Tetragonal PrFe9As4 from first principles

The starting structure is that of EuNi9Ge4 (I4/mcm), with Eu replaced by Pr, Ni replaced by Fe, and Ge replaced by As.

Method
VASP relaxed the atoms and the lattice in PBE, with PBE PAW potentials (Fe_pv, As, Pr_3), a 520 eV cutoff, Gaussian smearing of 0.1 eV and 5×5×5 k-points along the computed cell's own vectors. The spins are collinear and spin–orbit coupling is left out, so no moment has an orbital part. An atom's moment is the part within a sphere round it, so the atoms' moments needn't add up to the cell's. In a test, such moments on V to Ni lay typically 0.2 to 0.4 μB from measured ordered moments.

Computing times, on virtual CPUs of a shared server
Method | k-points | Work | Runs | Total CPU time
PBE (VASP) | 5×5×5 | 1 cell of 28 atoms, relaxed | 4 | 5.5 h
A total includes any relaxation, mostly from another method's geometry, and further runs for band edges, spin states, other properties or references, whose cells and meshes can differ.

The 4f electrons of Pr are frozen in the core, as in Pr³⁺, so no computed moment includes theirs. By Hund's rules the free ion has 3.2 μB, from spin and orbit together, and a crystal's field can lower that. The PBE formation energy is against the pure elements, each relaxed by the same method, and has no fitted corrections. In a test on known compounds, such values lay typically 0.05 eV per atom from measured enthalpies, and over 0.18 in one case of ten. It doesn't show whether the crystal is stable against other compounds.

Structure
The crystal is tetragonal (I4/mcm). Its 28-atom cell in fractional coordinates:
a, b, c = 8.276, 8.276, 8.276 Å; α, β, γ = 121.48°, 121.48°, 87.45°
Fe 0.0625 0.2004 0.2629
Fe 0.9375 0.7996 0.7371
Fe 0.5625 0.2996 0.8622
Fe 0.4375 0.7004 0.1378
Fe 0.7996 0.0625 0.8622
Fe 0.2004 0.9375 0.1378
Fe 0.7004 0.5625 0.2629
Fe 0.2996 0.4375 0.7371
Fe 0.4404 0.9404 0.734
Fe 0.2063 0.7063 0.266
Fe 0.9404 0.2063 0.5
Fe 0.7063 0.4404 0.5
Fe 0.5596 0.0596 0.266
Fe 0.7937 0.2937 0.734
Fe 0.0596 0.7937 0.5
Fe 0.2937 0.5596 0.5
Fe 0 0.5 0.5
Fe 0.5 0 0.5
As 0.0496 0.5496 0.8552
As 0.6944 0.1944 0.1448
As 0.5496 0.6944 0.5
As 0.1944 0.0496 0.5
As 0.9504 0.4504 0.1448
As 0.3056 0.8056 0.8552
As 0.4504 0.3056 0.5
As 0.8056 0.9504 0.5
Pr 0.75 0.75 0
Pr 0.25 0.25 0

Spin moments in μB, without the 4f electrons of Pr, in the same order of atoms:
PBE: 2.33 2.33 2.33 2.33 2.33 2.33 2.33 2.33 2.05 2.05 2.05 2.05 2.05 2.05 2.05 2.05 2.27 2.27 −0.05 −0.05 −0.05 −0.05 −0.05 −0.05 −0.05 −0.05 −0.15 −0.15

Results
Property | Method and value
Net spin moment of the 28-atom cell, without the 4f electrons of Pr | PBE gives 38.23 μB
Formation energy | PBE gives −0.194 eV/atom
Volume | PBE gives 13.98 Å³ per atom

In PBE the state given has parallel spins, and no gap or one of under 0.1 eV. Its spins started with sizes of 3 μB on Fe. The crystal was relaxed from a start with parallel spins. No other order was tried, so the true one is left open. The relaxation kept the symmetry of the atoms and their starting spins. Any distortions of under 0.02 Å were then averaged out.